Relaxed structures: AuCuIn2Te4

In AuCuIn2Te4, one In atom in 8 was replaced by Zn, Cd or Tl. All runs used one cell of 32 atoms, in which the atoms and the lattice relaxed.

AuCuIn2Te4 (I-42m), relaxed in PBEsol (our DFT code):
{"group": "I-42m", "cell": {"a": 6.358, "c": 12.328}, "sites": [["Au", "2b", 0, 0, 0.5], ["Cu", "2a", 0, 0, 0], ["In", "4d", 0, 0.5, 0.25], ["Te", "8i", 0.2389, 0.2389, 0.8891]]}

AuCuIn2Te4 (I-42m), relaxed in SG4 (VASP):
{"group": "I-42m", "cell": {"a": 6.355, "c": 12.289}, "sites": [["Au", "2b", 0, 0, 0.5], ["Cu", "2a", 0, 0, 0], ["In", "4d", 0, 0.5, 0.25], ["Te", "8i", 0.2392, 0.2392, 0.889]]}

AuCuIn2Te4 (I-42m), relaxed in r2SCAN+D4 (our DFT code):
{"group": "I-42m", "cell": {"a": 6.367, "c": 12.418}, "sites": [["Au", "2b", 0, 0, 0.5], ["Cu", "2a", 0, 0, 0], ["In", "4d", 0, 0.5, 0.25], ["Te", "8i", 0.2387, 0.2387, 0.8871]]}

AuCuIn2Te4 (I-42m), relaxed in HSE06 (our DFT code):
{"group": "I-42m", "cell": {"a": 6.34, "c": 12.66}, "sites": [["Au", "2b", 0, 0, 0.5], ["Cu", "2a", 0, 0, 0], ["In", "4d", 0, 0.5, 0.25], ["Te", "8i", 0.2404, 0.2404, 0.885]]}

Zn substituting for In in AuCuIn2Te4 (I-42m), 1 in 8, relaxed in r2SCAN (our DFT code):
{"group": "I-4", "cell": {"a": 8.949, "c": 24.974}, "sites": [["Au", "8g", 0.241, 0.7492, 0.8785], ["Cu", "8g", 0.2472, 0.2486, 0.876], ["In", "2b", 0, 0, 0.5], ["In", "2c", 0, 0.5, 0.25], ["In", "2d", 0, 0.5, 0.75], ["In", "4e", 0, 0, 0.2508], ["In", "4f", 0, 0.5, 0.502], ["Te", "8g", 0.0093, 0.7506, 0.1812], ["Te", "8g", 0.0101, 0.2511, 0.4316], ["Te", "8g", 0.0106, 0.7488, 0.6805], ["Te", "8g", 0.0147, 0.2383, 0.9359], ["Zn", "2a", 0, 0, 0]]}

Zn substituting for In in AuCuIn2Te4 (I-42m), 1 in 8, relaxed in PBEsol (our DFT code):
{"group": "I-4", "cell": {"a": 8.893, "c": 24.701}, "sites": [["Au", "8g", 0.2424, 0.7495, 0.8774], ["Cu", "8g", 0.2466, 0.2484, 0.8764], ["In", "2b", 0, 0, 0.5], ["In", "2c", 0, 0.5, 0.25], ["In", "2d", 0, 0.5, 0.75], ["In", "4e", 0, 0, 0.251], ["In", "4f", 0, 0.5, 0.502], ["Te", "8g", 0.0099, 0.7508, 0.1805], ["Te", "8g", 0.0101, 0.2512, 0.4308], ["Te", "8g", 0.0114, 0.7486, 0.6796], ["Te", "8g", 0.0133, 0.2374, 0.9354], ["Zn", "2a", 0, 0, 0]]}

Zn substituting for In in AuCuIn2Te4 (I-42m), 1 in 8, relaxed in SG4 (VASP):
{"group": "I-4", "cell": {"a": 8.886, "c": 24.634}, "sites": [["Au", "8g", 0.2419, 0.7493, 0.8778], ["Cu", "8g", 0.2472, 0.2485, 0.8762], ["In", "2b", 0, 0, 0.5], ["In", "2c", 0, 0.5, 0.25], ["In", "2d", 0, 0.5, 0.75], ["In", "4e", 0, 0, 0.2509], ["In", "4f", 0, 0.5, 0.5022], ["Te", "8g", 0.0091, 0.7507, 0.1804], ["Te", "8g", 0.0096, 0.2513, 0.4308], ["Te", "8g", 0.0108, 0.7487, 0.6795], ["Te", "8g", 0.0139, 0.2373, 0.9353], ["Zn", "2a", 0, 0, 0]]}

Zn substituting for In in AuCuIn2Te4 (I-42m), 1 in 8, relaxed in r2SCAN+D4 (our DFT code):
{"group": "I-4", "cell": {"a": 8.914, "c": 24.856}, "sites": [["Au", "8g", 0.2414, 0.7489, 0.8787], ["Cu", "8g", 0.247, 0.2483, 0.8758], ["In", "2b", 0, 0, 0.5], ["In", "2c", 0, 0.5, 0.25], ["In", "2d", 0, 0.5, 0.75], ["In", "4e", 0, 0, 0.2508], ["In", "4f", 0, 0.5, 0.5021], ["Te", "8g", 0.0089, 0.7507, 0.1812], ["Te", "8g", 0.0107, 0.2512, 0.4316], ["Te", "8g", 0.0107, 0.7488, 0.6804], ["Te", "8g", 0.015, 0.238, 0.9359], ["Zn", "2a", 0, 0, 0]]}

Zn substituting for In in AuCuIn2Te4 (I-42m), 1 in 8, relaxed in HSE06 (our DFT code):
{"group": "I-4", "cell": {"a": 8.897, "c": 25.358}, "sites": [["Au", "8g", 0.2437, 0.7496, 0.8779], ["Cu", "8g", 0.2462, 0.2496, 0.8761], ["In", "2b", 0, 0, 0.5], ["In", "2c", 0, 0.5, 0.25], ["In", "2d", 0, 0.5, 0.75], ["In", "4e", 0, 0, 0.2504], ["In", "4f", 0, 0.5, 0.5023], ["Te", "8g", 0.0085, 0.7503, 0.182], ["Te", "8g", 0.0088, 0.7494, 0.6816], ["Te", "8g", 0.0095, 0.2513, 0.4326], ["Te", "8g", 0.0114, 0.2392, 0.936], ["Zn", "2a", 0, 0, 0]]}

Cd substituting for In in AuCuIn2Te4 (I-42m), 1 in 8, relaxed in r2SCAN (our DFT code):
{"group": "I-4", "cell": {"a": 8.991, "c": 25.075}, "sites": [["Au", "8g", 0.2471, 0.7485, 0.8772], ["Cd", "2a", 0, 0, 0], ["Cu", "8g", 0.248, 0.7503, 0.6255], ["In", "2b", 0, 0, 0.5], ["In", "2c", 0, 0.5, 0.25], ["In", "2d", 0, 0.5, 0.75], ["In", "4e", 0, 0, 0.2485], ["In", "4f", 0, 0.5, 0.5024], ["Te", "8g", 0.0096, 0.7519, 0.6823], ["Te", "8g", 0.0101, 0.7486, 0.1807], ["Te", "8g", 0.0113, 0.2512, 0.432], ["Te", "8g", 0.0138, 0.2492, 0.9316]]}

Cd substituting for In in AuCuIn2Te4 (I-42m), 1 in 8, relaxed in PBEsol (our DFT code):
{"group": "I-4", "cell": {"a": 8.929, "c": 24.861}, "sites": [["Au", "8g", 0.2479, 0.7482, 0.8758], ["Cd", "2a", 0, 0, 0], ["Cu", "8g", 0.2486, 0.7493, 0.6248], ["In", "2b", 0, 0, 0.5], ["In", "2c", 0, 0.5, 0.25], ["In", "2d", 0, 0.5, 0.75], ["In", "4e", 0, 0, 0.2486], ["In", "4f", 0, 0.5, 0.502], ["Te", "8g", 0.0107, 0.7487, 0.1799], ["Te", "8g", 0.0109, 0.7517, 0.6814], ["Te", "8g", 0.0109, 0.2511, 0.4312], ["Te", "8g", 0.0121, 0.2482, 0.9312]]}

Cd substituting for In in AuCuIn2Te4 (I-42m), 1 in 8, relaxed in SG4 (VASP):
{"group": "I-4", "cell": {"a": 8.924, "c": 24.753}, "sites": [["Au", "8g", 0.2479, 0.748, 0.8761], ["Cd", "2a", 0, 0, 0], ["Cu", "8g", 0.2485, 0.7501, 0.625], ["In", "2b", 0, 0, 0.5], ["In", "2c", 0, 0.5, 0.25], ["In", "2d", 0, 0.5, 0.75], ["In", "4e", 0, 0, 0.2485], ["In", "4f", 0, 0.5, 0.5024], ["Te", "8g", 0.01, 0.7485, 0.1798], ["Te", "8g", 0.0104, 0.7519, 0.6814], ["Te", "8g", 0.0106, 0.2513, 0.4312], ["Te", "8g", 0.0123, 0.2483, 0.931]]}

Cd substituting for In in AuCuIn2Te4 (I-42m), 1 in 8, relaxed in r2SCAN+D4 (our DFT code):
{"group": "I-4", "cell": {"a": 8.956, "c": 24.955}, "sites": [["Au", "8g", 0.2473, 0.7484, 0.8773], ["Cd", "2a", 0, 0, 0], ["Cu", "8g", 0.248, 0.7503, 0.6256], ["In", "2b", 0, 0, 0.5], ["In", "2c", 0, 0.5, 0.25], ["In", "2d", 0, 0.5, 0.75], ["In", "4e", 0, 0, 0.2485], ["In", "4f", 0, 0.5, 0.5024], ["Te", "8g", 0.0096, 0.752, 0.6822], ["Te", "8g", 0.01, 0.7485, 0.1806], ["Te", "8g", 0.0117, 0.2512, 0.432], ["Te", "8g", 0.014, 0.249, 0.9316]]}

Cd substituting for In in AuCuIn2Te4 (I-42m), 1 in 8, relaxed in HSE06 (our DFT code):
{"group": "I-4", "cell": {"a": 8.942, "c": 25.419}, "sites": [["Au", "8g", 0.2481, 0.2518, 0.6233], ["Cd", "2a", 0, 0, 0], ["Cu", "8g", 0.2479, 0.7499, 0.6251], ["In", "2b", 0, 0, 0.5], ["In", "2c", 0, 0.5, 0.25], ["In", "2d", 0, 0.5, 0.75], ["In", "4e", 0, 0, 0.2484], ["In", "4f", 0, 0.5, 0.5026], ["Te", "8g", 0.0085, 0.752, 0.6832], ["Te", "8g", 0.0086, 0.7484, 0.1815], ["Te", "8g", 0.0098, 0.2513, 0.433], ["Te", "8g", 0.0112, 0.2495, 0.9321]]}

Tl substituting for In in AuCuIn2Te4 (I-42m), 1 in 8, relaxed in r2SCAN (our DFT code) (doubtful: the k-mesh, or the interpolation on it, may be too coarse):
{"group": "I-4", "cell": {"a": 9.064, "c": 24.958}, "sites": [["Au", "8g", 0.2493, 0.2497, 0.6241], ["Cu", "8g", 0.248, 0.7515, 0.626], ["In", "2b", 0, 0, 0.5], ["In", "2c", 0, 0.5, 0.25], ["In", "2d", 0, 0.5, 0.75], ["In", "4e", 0, 0, 0.2486], ["In", "4f", 0, 0.5, 0.5009], ["Te", "8g", 0.0098, 0.7516, 0.6823], ["Te", "8g", 0.0107, 0.7482, 0.1808], ["Te", "8g", 0.0115, 0.2508, 0.4317], ["Te", "8g", 0.0123, 0.2566, 0.9291], ["Tl", "2a", 0, 0, 0]]}

Tl substituting for In in AuCuIn2Te4 (I-42m), 1 in 8, relaxed in PBEsol (our DFT code) (doubtful: the k-mesh, or the interpolation on it, may be too coarse):
{"group": "I-4", "cell": {"a": 9.007, "c": 24.677}, "sites": [["Au", "8g", 0.2494, 0.2496, 0.6249], ["Cu", "8g", 0.2485, 0.2486, 0.3744], ["In", "2b", 0, 0, 0.5], ["In", "2c", 0, 0.5, 0.25], ["In", "2d", 0, 0.5, 0.75], ["In", "4e", 0, 0, 0.2488], ["In", "4f", 0, 0.5, 0.5007], ["Te", "8g", 0.0105, 0.7516, 0.6813], ["Te", "8g", 0.011, 0.2504, 0.4308], ["Te", "8g", 0.011, 0.7489, 0.1801], ["Te", "8g", 0.0118, 0.2553, 0.9285], ["Tl", "2a", 0, 0, 0]]}

Tl substituting for In in AuCuIn2Te4 (I-42m), 1 in 8, relaxed in SG4 (VASP) (doubtful: the k-mesh, or the interpolation on it, may be too coarse):
{"group": "I-4", "cell": {"a": 8.999, "c": 24.578}, "sites": [["Au", "8g", 0.2491, 0.2493, 0.6249], ["Cu", "8g", 0.2486, 0.2488, 0.3745], ["In", "2b", 0, 0, 0.5], ["In", "2c", 0, 0.5, 0.25], ["In", "2d", 0, 0.5, 0.75], ["In", "4e", 0, 0, 0.2488], ["In", "4f", 0, 0.5, 0.5008], ["Te", "8g", 0.0104, 0.7511, 0.6813], ["Te", "8g", 0.0106, 0.7484, 0.1801], ["Te", "8g", 0.0107, 0.2508, 0.4308], ["Te", "8g", 0.0113, 0.2556, 0.9285], ["Tl", "2a", 0, 0, 0]]}

Tl substituting for In in AuCuIn2Te4 (I-42m), 1 in 8, relaxed in r2SCAN+D4 (our DFT code) (doubtful: the k-mesh, or the interpolation on it, may be too coarse):
{"group": "I-4", "cell": {"a": 9.03, "c": 24.831}, "sites": [["Au", "8g", 0.2493, 0.2495, 0.6242], ["Cu", "8g", 0.2481, 0.7515, 0.6259], ["In", "2b", 0, 0, 0.5], ["In", "2c", 0, 0.5, 0.25], ["In", "2d", 0, 0.5, 0.75], ["In", "4e", 0, 0, 0.2485], ["In", "4f", 0, 0.5, 0.5009], ["Te", "8g", 0.01, 0.7516, 0.6823], ["Te", "8g", 0.0108, 0.7482, 0.1808], ["Te", "8g", 0.0117, 0.2508, 0.4317], ["Te", "8g", 0.0124, 0.2564, 0.9291], ["Tl", "2a", 0, 0, 0]]}

Tl substituting for In in AuCuIn2Te4 (I-42m), 1 in 8, relaxed in HSE06 (our DFT code):
{"group": "I-4", "cell": {"a": 8.985, "c": 25.311}, "sites": [["Au", "8g", 0.248, 0.2498, 0.625], ["Cu", "8g", 0.2489, 0.2499, 0.3746], ["In", "2b", 0, 0, 0.5], ["In", "2c", 0, 0.5, 0.25], ["In", "2d", 0, 0.5, 0.75], ["In", "4e", 0, 0, 0.2492], ["In", "4f", 0, 0.5, 0.5002], ["Te", "8g", 0.0087, 0.7493, 0.1822], ["Te", "8g", 0.0095, 0.2502, 0.4326], ["Te", "8g", 0.0099, 0.2536, 0.9311], ["Te", "8g", 0.01, 0.7509, 0.683], ["Tl", "2a", 0, 0, 0]]}
